Relaxed structures: SiC

A uniaxial stress strained SiC along [0001]. Positive strain is tensile. The atoms and the rest of the lattice relaxed, so that the only stress is the imposed one.

SiC (P63mc), -1.5% uniaxial strain along [0001], relaxed in PBEsol (Quantum ESPRESSO):
{"group": "P6_3mc", "cell": {"a": 3.083, "c": 14.878}, "sites": [["C", "2a", 0, 0, 0.374], ["C", "2b", "1/3", "2/3", 0.0412], ["C", "2b", "1/3", "2/3", 0.7077], ["Si", "2a", 0, 0, 0], ["Si", "2b", "1/3", "2/3", 0.1668], ["Si", "2b", "1/3", "2/3", 0.8333]]}

SiC (P63mc), -1.5% uniaxial strain along [0001], relaxed in PBE+D3(BJ) (GPAW):
{"group": "P6_3mc", "cell": {"a": 3.083, "c": 14.877}, "sites": [["C", "2a", 0, 0, 0.374], ["C", "2b", "1/3", "2/3", 0.0412], ["C", "2b", "1/3", "2/3", 0.7077], ["Si", "2a", 0, 0, 0], ["Si", "2b", "1/3", "2/3", 0.1668], ["Si", "2b", "1/3", "2/3", 0.8333]]}

SiC (P63mc), +1.5% uniaxial strain along [0001], relaxed in PBEsol (Quantum ESPRESSO):
{"group": "P6_3mc", "cell": {"a": 3.074, "c": 15.331}, "sites": [["C", "2a", 0, 0, 0.3746], ["C", "2b", "1/3", "2/3", 0.0418], ["C", "2b", "1/3", "2/3", 0.7083], ["Si", "2a", 0, 0, 0.4995], ["Si", "2b", "1/3", "2/3", 0.1662], ["Si", "2b", "1/3", "2/3", 0.8327]]}

SiC (P63mc), +1.5% uniaxial strain along [0001], relaxed in PBE+D3(BJ) (GPAW):
{"group": "P6_3mc", "cell": {"a": 3.074, "c": 15.331}, "sites": [["C", "2a", 0, 0, 0.3747], ["C", "2b", "1/3", "2/3", 0.0418], ["C", "2b", "1/3", "2/3", 0.7083], ["Si", "2a", 0, 0, 0.4995], ["Si", "2b", "1/3", "2/3", 0.1662], ["Si", "2b", "1/3", "2/3", 0.8327]]}

SiC (P63mc), +3% uniaxial strain along [0001], relaxed in PBEsol (Quantum ESPRESSO):
{"group": "P6_3mc", "cell": {"a": 3.071, "c": 15.557}, "sites": [["C", "2a", 0, 0, 0.3749], ["C", "2b", "1/3", "2/3", 0.0419], ["C", "2b", "1/3", "2/3", 0.7084], ["Si", "2a", 0, 0, 0.4993], ["Si", "2b", "1/3", "2/3", 0.166], ["Si", "2b", "1/3", "2/3", 0.8325]]}

SiC (P63mc), +3% uniaxial strain along [0001], relaxed in PBE+D3(BJ) (GPAW):
{"group": "P6_3mc", "cell": {"a": 3.071, "c": 15.557}, "sites": [["C", "2a", 0, 0, 0.3749], ["C", "2b", "1/3", "2/3", 0.042], ["C", "2b", "1/3", "2/3", 0.7084], ["Si", "2a", 0, 0, 0.4993], ["Si", "2b", "1/3", "2/3", 0.166], ["Si", "2b", "1/3", "2/3", 0.8325]]}

SiC (P63mc), +3% uniaxial strain along [0001], other dimensions held, relaxed in PBEsol (Quantum ESPRESSO):
{"group": "P6_3mc", "cell": {"a": 3.078, "c": 15.557}, "sites": [["C", "2a", 0, 0, 0.3748], ["C", "2b", "1/3", "2/3", 0.0419], ["C", "2b", "1/3", "2/3", 0.7084], ["Si", "2a", 0, 0, 0.4994], ["Si", "2b", "1/3", "2/3", 0.1661], ["Si", "2b", "1/3", "2/3", 0.8326]]}

SiC (P63mc), +3% uniaxial strain along [0001], other dimensions held, relaxed in PBE+D3(BJ) (GPAW):
{"group": "P6_3mc", "cell": {"a": 3.078, "c": 15.557}, "sites": [["C", "2a", 0, 0, 0.3748], ["C", "2b", "1/3", "2/3", 0.0419], ["C", "2b", "1/3", "2/3", 0.7084], ["Si", "2a", 0, 0, 0.4994], ["Si", "2b", "1/3", "2/3", 0.1661], ["Si", "2b", "1/3", "2/3", 0.8326]]}
